Relaxed structures: Pd8TeSe

Biaxial strain was applied to Pd8TeSe in the (001) plane. Positive strain is tensile. Indices refer to the conventional cell of the ordered crystal (C2). The atoms and the rest of the lattice relaxed, so that the only stress is the imposed one.

Pd8TeSe (C2), -1% biaxial strain in the (001) plane, relaxed in r2SCAN:
{"group": "C2", "cell": {"a": 9.692, "b": 4.864, "c": 8.129, "beta": 123.09}, "sites": [["Pd", "4c", 0.0478, 0.478, 0.2028], ["Pd", "4c", 0.1334, 0.8157, 0.6962], ["Pd", "4c", 0.1829, 0.9601, 0.3909], ["Pd", "4c", 0.2312, 0.7936, 0.0845], ["Se", "2a", 0, 0.0746, 0], ["Te", "2b", 0, 0.3081, 0.5]]}

Pd8TeSe (C2), -1% biaxial strain in the (001) plane, relaxed in PBEsol:
{"group": "C2", "cell": {"a": 9.552, "b": 4.831, "c": 8.031, "beta": 123.06}, "sites": [["Pd", "4c", 0.0493, 0.4831, 0.2021], ["Pd", "4c", 0.135, 0.8089, 0.6977], ["Pd", "4c", 0.1798, 0.9658, 0.3912], ["Pd", "4c", 0.2342, 0.7899, 0.0872], ["Se", "2a", 0, 0.0754, 0], ["Te", "2b", 0, 0.3065, 0.5]]}

Pd8TeSe (C2), +1% biaxial strain in the (001) plane, relaxed in r2SCAN:
{"group": "C2", "cell": {"a": 9.892, "b": 4.963, "c": 8.074, "beta": 125.46}, "sites": [["Pd", "4c", 0.0432, 0.4881, 0.2049], ["Pd", "4c", 0.1451, 0.7994, 0.703], ["Pd", "4c", 0.168, 0.9743, 0.3891], ["Pd", "4c", 0.2281, 0.79, 0.0937], ["Se", "2a", 0, 0.0885, 0], ["Te", "2b", 0, 0.2853, 0.5]]}

Pd8TeSe (C2), +1% biaxial strain in the (001) plane, relaxed in PBEsol:
{"group": "C2", "cell": {"a": 9.75, "b": 4.929, "c": 7.997, "beta": 125.33}, "sites": [["Pd", "4c", 0.0452, 0.489, 0.2041], ["Pd", "4c", 0.1444, 0.7976, 0.7026], ["Pd", "4c", 0.1684, 0.9742, 0.3892], ["Pd", "4c", 0.231, 0.7868, 0.0933], ["Se", "2a", 0, 0.0854, 0], ["Te", "2b", 0, 0.2969, 0.5]]}

Pd8TeSe (C2), +2% biaxial strain in the (001) plane, relaxed in r2SCAN:
{"group": "C2", "cell": {"a": 9.99, "b": 5.012, "c": 8.051, "beta": 126.4}, "sites": [["Pd", "4c", 0.0407, 0.4899, 0.2068], ["Pd", "4c", 0.1499, 0.7963, 0.7065], ["Pd", "4c", 0.1631, 0.9767, 0.3879], ["Pd", "4c", 0.2257, 0.7894, 0.0975], ["Se", "2a", 0, 0.0952, 0], ["Te", "2b", 0, 0.2776, 0.5]]}

Pd8TeSe (C2), +2% biaxial strain in the (001) plane, relaxed in PBEsol:
{"group": "C2", "cell": {"a": 9.846, "b": 4.977, "c": 7.978, "beta": 126.28}, "sites": [["Pd", "4c", 0.043, 0.4907, 0.2058], ["Pd", "4c", 0.1492, 0.7933, 0.7056], ["Pd", "4c", 0.1629, 0.9767, 0.388], ["Pd", "4c", 0.2287, 0.7855, 0.0964], ["Se", "2a", 0, 0.0912, 0], ["Te", "2b", 0, 0.2938, 0.5]]}

Pd8TeSe (C2), +2% biaxial strain in the (001) plane, other dimensions held, relaxed in r2SCAN:
{"group": "C2", "cell": {"a": 9.99, "b": 5.012, "c": 8.152, "beta": 124.93}, "sites": [["Pd", "4c", 0.0427, 0.4863, 0.2057], ["Pd", "4c", 0.1447, 0.8029, 0.7031], ["Pd", "4c", 0.1692, 0.9733, 0.3888], ["Pd", "4c", 0.2254, 0.7943, 0.0928], ["Se", "2a", 0, 0.0908, 0], ["Te", "2b", 0, 0.2731, 0.5]]}

Pd8TeSe (C2), +2% biaxial strain in the (001) plane, other dimensions held, relaxed in PBEsol:
{"group": "C2", "cell": {"a": 9.846, "b": 4.977, "c": 8.068, "beta": 124.82}, "sites": [["Pd", "4c", 0.0452, 0.4866, 0.2044], ["Pd", "4c", 0.143, 0.8006, 0.7018], ["Pd", "4c", 0.17, 0.9722, 0.389], ["Pd", "4c", 0.2291, 0.7902, 0.0921], ["Se", "2a", 0, 0.0854, 0], ["Te", "2b", 0, 0.2929, 0.5]]}
